Relaxed structures from a DFT study of SiGe (F-43m) with Ga on 6.25% of the Si sites (1.5×10²¹ cm⁻³); ordered alloy, periodic array of neutral dopants, at the undoped r2SCAN lattice

They can include metastable forms, forms that only their symmetry keeps from distorting, and reference structures, such as a clean host or a free molecule. Many lattices were held, and may come from another functional.

A doped cell (GaGe16Si15), relaxed in r2SCAN on the undoped crystal's lattice:
{"group": "I-43m", "cell": {"a": 11.094}, "sites": [["Ga", "2a", 0, 0, 0], ["Ge", "8c", 0.1261, 0.1261, 0.8739], ["Ge", "24g", 0.1243, 0.1243, 0.3745], ["Si", "6b", 0, 0, 0.5], ["Si", "24g", 0.0013, 0.2504, 0.7496]]}
